Orthorhombic In2TeS from first principles

The starting structure is that of InTe (I4/mcm), with half of the Te replaced by S in one ordered arrangement.

How was it computed?
The geometry is from PBEsol (VASP, 450 eV cutoff) under symmetry constraints. Values from the machine-learned potential PET-MAD-S 1.6 follow a separate relaxation.

Computing times, on virtual CPUs of a shared server
Method | k-points | One run
PBEsol (VASP) | 5×5×5 | 4.3 min on 1 CPU
PET-MAD-S 1.6 | n/a | under 1 s on 1 CPU
One run is the wall time to compute the 8-atom cell from scratch, at fixed geometry with those k-points, plus any analysis of its bands, orbitals and charges, which differs between methods.

A machine-learned potential finds that this structure, once disturbed, distorts and gains at least 19 meV per atom. The formation energy's elemental references include the S8 molecule.

What does the calculation predict?
Property | PBEsol | PET-MAD-S 1.6
Formation energy (eV/atom) | −0.309 | −0.471
Volume per atom (Å³) | 28.06 | 29.95

It has no band gap in PBEsol.

What is known of its stability?
At 0 K, PET-MAD-S 1.6 finds it unstable, with imaginary vibration at the zone centre (down to 45i cm⁻¹).

Where are the atoms?
{"space_group": "Fmmm (No. 69)", "abc_angstrom": [6.883, 11.341, 11.502], "angles": [90, 90, 90], "sites": [["S", "8i", 0, 0, 0.1669], ["In", "8f", 0.25, 0.25, 0.25], ["In", "8g", 0.2342, 0, 0], ["Te", "8h", 0, 0.3124, 0]]}